Relaxed structures: ZnNiPCl

Hydrostatic pressure was applied to ZnNiPCl. The atoms and the lattice relaxed at each pressure.

ZnNiPCl (I-4m2), at 1.5 GPa, relaxed in PBE (VASP):
{"group": "I-4m2", "cell": {"a": 4.603, "c": 12.651}, "sites": [["Cl", "2b", 0, 0, 0.5], ["Cl", "2d", 0, 0.5, 0.75], ["Ni", "4f", 0, 0.5, 0.0687], ["P", "2a", 0, 0, 0], ["P", "2c", 0, 0.5, 0.25], ["Zn", "4e", 0, 0, 0.1838]]}

ZnNiPCl (I-4m2), at 3 GPa, relaxed in PBE (VASP):
{"group": "I-4m2", "cell": {"a": 4.58, "c": 12.566}, "sites": [["Cl", "2b", 0, 0, 0.5], ["Cl", "2d", 0, 0.5, 0.75], ["Ni", "4f", 0, 0.5, 0.0682], ["P", "2a", 0, 0, 0], ["P", "2c", 0, 0.5, 0.25], ["Zn", "4e", 0, 0, 0.1841]]}

ZnNiPCl (I-4m2), at 6 GPa, relaxed in PBE (VASP):
{"group": "I-4m2", "cell": {"a": 4.54, "c": 12.41}, "sites": [["Cl", "2b", 0, 0, 0.5], ["Cl", "2d", 0, 0.5, 0.75], ["Ni", "4f", 0, 0.5, 0.0673], ["P", "2a", 0, 0, 0], ["P", "2c", 0, 0.5, 0.25], ["Zn", "4e", 0, 0, 0.1848]]}
